CaGeSi (Imma)

CaGeSi was built from CaAlSi (Imma) by replacing Al by Ge.

The DFT code relaxed the cell in PBEsol, with the DFT code's soft PAW datasets, plane waves to 420 eV, Gaussian smearing of 0.1 eV. A copy was also relaxed with the hybrid HSE06.

Computing times, on virtual CPUs of a shared AMD EPYC server
Method | k-points | One run
PBEsol | 10×10×10 | 55 s on 1 CPU
r2SCAN | 10×10×10 | 89 s on 1 CPU
HSE06 | 8×8×8 | 62 s on 6 CPUs
One run is the wall time to compute the 6-atom cell from scratch, at fixed geometry with those k-points, plus any analysis of its bands, orbitals and charges, which differs between methods.

A machine-learned potential finds that this structure, once disturbed, distorts and gains at least 5 meV per atom. PBEsol: This metal's shear constants change too much with the k-mesh or smearing to give. The plasma energy is the unscreened one, from the bands' slopes on the Fermi surface, which was sampled on a fine grid of its own, and not on the k-mesh. It is not the plasmon's energy, which is shifted by transitions between bands. Among metals that have been measured, Drude fits to optical data mostly come within 10% of such values for simple and noble metals. They are up to about 40% lower for transition metals and their compounds, and lower still for strongly correlated ones. The mean over directions is a root mean square. The product ρλ of resistivity and mean free path follows from the Fermi surface alone, which was sampled on a fine grid of its own, and not on the k-mesh. It assumes one mean free path λ for all electrons, and gives neither ρ nor λ by itself. The smaller it is, the less resistivity a thin film's or wire's surfaces add. As a guide to real films it is rough: among metals that have been measured, fits to resistivity against thickness match it for some, and are larger for most, at times tenfold. The mean over directions is a harmonic one. HSE06 tends to make a metal's bands too wide and its moments too large, so a GGA is often nearer to measurement.

Orthorhombic, Imma (No. 74), with a = 5.231 Å, b = 5.724 Å, c = 7.741 Å
Ge 4b (0, 0, 1/2)
Si 4d (1/4, 1/4, 3/4)
Ca 4e (0, 1/4, 0.116)

Method | Formation energy (eV/atom) | Volume per atom (Å³) | Drude plasma energy (mean over directions), in eV | Resistivity times mean free path, ρλ (mean over directions), in 10⁻¹⁶ Ω m²
PBEsol | −0.353 | 19.32 | 5.86 | 12.9
HSE06 | −0.204 | 19.92 | n/a | n/a

It has no band gap in PBEsol. It has none in HSE06 either.

At 0 K, the machine-learned potential PET-OMAD-S finds no imaginary vibration in a supercell of 48 atoms.